Relaxed structures: Ba2PtNiS6

Hydrostatic pressure was applied to Ba2PtNiS6. The atoms and the lattice relaxed at each pressure.

Ba2PtNiS6 (Fm-3m), unstable to distortion according to a learned potential, relaxed in TM (VASP):
{"group": "Fm-3m", "cell": {"a": 9.422}, "sites": [["Ba", "8c", 0.25, 0.25, 0.25], ["Ni", "4a", 0, 0, 0], ["Pt", "4b", 0, 0, 0.5], ["S", "24e", 0, 0, 0.2451]]}

Ba2PtNiS6 (Fm-3m), at 1 GPa, relaxed in r2SCAN (VASP):
{"group": "Fm-3m", "cell": {"a": 9.45}, "sites": [["Ba", "8c", 0.25, 0.25, 0.25], ["Ni", "4a", 0, 0, 0], ["Pt", "4b", 0, 0, 0.5], ["S", "24e", 0, 0, 0.2452]]}

Ba2PtNiS6 (Fm-3m), at 1 GPa, relaxed in PBEsol (VASP):
{"group": "Fm-3m", "cell": {"a": 9.322}, "sites": [["Ba", "8c", 0.25, 0.25, 0.25], ["Ni", "4a", 0, 0, 0], ["Pt", "4b", 0, 0, 0.5], ["S", "24e", 0, 0, 0.2441]]}

Ba2PtNiS6 (Fm-3m), at 1 GPa, relaxed in TM (VASP):
{"group": "Fm-3m", "cell": {"a": 9.383}, "sites": [["Ba", "8c", 0.25, 0.25, 0.25], ["Ni", "4a", 0, 0, 0], ["Pt", "4b", 0, 0, 0.5], ["S", "24e", 0, 0, 0.2449]]}

Ba2PtNiS6 (Fm-3m), at 2 GPa, relaxed in r2SCAN (VASP):
{"group": "Fm-3m", "cell": {"a": 9.413}, "sites": [["Ba", "8c", 0.25, 0.25, 0.25], ["Ni", "4a", 0, 0, 0], ["Pt", "4b", 0, 0, 0.5], ["S", "24e", 0, 0, 0.2451]]}

Ba2PtNiS6 (Fm-3m), at 2 GPa, relaxed in PBEsol (VASP):
{"group": "Fm-3m", "cell": {"a": 9.287}, "sites": [["Ba", "8c", 0.25, 0.25, 0.25], ["Ni", "4a", 0, 0, 0], ["Pt", "4b", 0, 0, 0.5], ["S", "24e", 0, 0, 0.244]]}

Ba2PtNiS6 (Fm-3m), at 2 GPa, relaxed in TM (VASP):
{"group": "Fm-3m", "cell": {"a": 9.348}, "sites": [["Ba", "8c", 0.25, 0.25, 0.25], ["Ni", "4a", 0, 0, 0], ["Pt", "4b", 0, 0, 0.5], ["S", "24e", 0, 0, 0.2447]]}

Ba2PtNiS6 (Fm-3m), at 3 GPa, relaxed in r2SCAN (VASP):
{"group": "Fm-3m", "cell": {"a": 9.378}, "sites": [["Ba", "8c", 0.25, 0.25, 0.25], ["Ni", "4a", 0, 0, 0], ["Pt", "4b", 0, 0, 0.5], ["S", "24e", 0, 0, 0.2449]]}

Ba2PtNiS6 (Fm-3m), at 3 GPa, relaxed in PBEsol (VASP):
{"group": "Fm-3m", "cell": {"a": 9.255}, "sites": [["Ba", "8c", 0.25, 0.25, 0.25], ["Ni", "4a", 0, 0, 0], ["Pt", "4b", 0, 0, 0.5], ["S", "24e", 0, 0, 0.2439]]}

Ba2PtNiS6 (Fm-3m), at 3 GPa, relaxed in TM (VASP):
{"group": "Fm-3m", "cell": {"a": 9.315}, "sites": [["Ba", "8c", 0.25, 0.25, 0.25], ["Ni", "4a", 0, 0, 0], ["Pt", "4b", 0, 0, 0.5], ["S", "24e", 0, 0, 0.2446]]}
